Relaxed structures: CrBO3

The amount of Cl in CrBO3 was varied, by putting it in place of one O atom in cells of 20 and 10 atoms. In each cell the atoms and the lattice relaxed.

Cl substituting for O in CrBO3 (R-3c), 8.33% Cl, spin-polarized, relaxed in PBEsol (VASP):
20
Lattice="-4.6776 0.0001 0.0004 -2.3387 -4.0537 -0.1391 2.3379 -1.0122 9.7931" pbc="T T T"
Cr -2.345 -3.839 0.106
O -5.383 -3.731 1.22
B -4.726 -2.509 1.307
O -3.345 -2.474 1.322
O -0.788 -1.33 1.287
Cr -2.394 -1.192 2.498
O -3.781 -3.933 3.554
B -2.394 -3.933 3.554
O -1.697 -2.731 3.596
O -4.035 -1.081 3.651
Cr -4.733 -2.62 4.749
O -0.705 -4.135 5.888
B -2.387 -1.303 5.941
O -1.006 -1.338 5.927
O -3.126 -2.483 5.96
Cr -2.345 -4.028 7.001
O -3.795 -3.654 8.479
Cl -1.447 -2.413 8.52
B 0.385 -2.413 8.519
O 0.882 -1.172 8.559

Cl substituting for O in CrBO3 (R-3c), 16.7% Cl, spin-polarized, relaxed in PBEsol (VASP):
10
Lattice="-4.8018 0 0.0021 -2.4008 -4.1482 -0.2449 -0.0022 -2.4658 4.9658" pbc="T T T"
Cr -2.485 -4.007 -0.066
O -5.632 -3.892 1.074
B -4.926 -2.685 1.131
O -3.544 -2.684 1.132
O -0.832 -1.479 1.184
Cr -2.486 -1.363 2.323
O -6.377 -5.164 3.543
Cl -3.926 -3.92 3.613
B -2.068 -3.919 3.61
O -1.576 -2.675 3.678
